Ti2Pd3Pt3 (R-3m)

Ti2Pd3Pt3 was derived from TiPt3 (Pm-3m) by making a 1 + 1 superlattice of Pt and Pd (111) planes.

r2SCAN: meta-GGA DFT (VASP), gave the structure
HSE06: hybrid DFT (VASP), at the r2SCAN geometry
PBEsol: plane-wave DFT (VASP), relaxed for itself
PET-OMAD-S: machine-learned potential, relaxed for itself

Computing times, on virtual CPUs of a shared Intel Xeon server
Method | k-points | One run
r2SCAN (VASP) | 8×8×8 | not given
r2SCAN (GPAW) | 8×8×8 | 6.2 min on 8 CPUs
PBEsol (VASP) | 8×8×8 | not given
LAK (VASP) | 8×8×8 | not given
MS-B86bl (VASP) | 8×8×8 | not given
HSE06 (VASP) | 8×8×8 | not given
PET-OMAD-S | n/a | under 1 s on 1 CPU
One run is the wall time to compute the 8-atom cell from scratch, at fixed geometry with those k-points, plus any analysis of its bands, orbitals and charges, which differs between methods. HSE06 (VASP) takes its exact exchange from every second k-point along each axis.

HSE06 tends to make a metal's bands too wide and its moments too large, so a GGA is often nearer to measurement. The density of states is a broadened average over interpolated bands, and can be 20% or more from the value at the Fermi level itself. A review of the runs doubts the density of states, as the average over energy may be far from the value at the Fermi level itself, and can even change the other way.

The crystal is trigonal (R-3m). Its primitive cell in extended XYZ format, in Å:
8
Lattice="5.5265 0 0 -2.7633 4.7861 0 2.7633 -1.5954 4.5209" pbc="T T T"
Ti 0 0 0
Ti 2.763 1.595 2.26
Pd 1.382 2.393 0
Pd 2.763 0 0
Pd -1.382 2.393 0
Pt 1.382 -0.798 2.26
Pt 0 1.595 2.26
Pt 4.145 -0.798 2.26

Formation energy (eV/atom): r2SCAN gives −0.820, PBEsol gives −0.802, PET-OMAD-S gives −0.804
Volume per atom (Å³): r2SCAN gives 14.95, PBEsol gives 14.62, PET-OMAD-S gives 14.61
Bulk modulus (GPa): PET-OMAD-S gives 212
Density of states within 0.4 eV of E_F (states/eV per atom): r2SCAN gives 0.63, HSE06 gives 0.40, PBEsol gives 0.70

It has no band gap in r2SCAN, and the states at the Fermi level are mainly Ti d. It has none in HSE06 either.

At 0 K, PET-OMAD-S finds no imaginary vibration in a supercell of 64 atoms.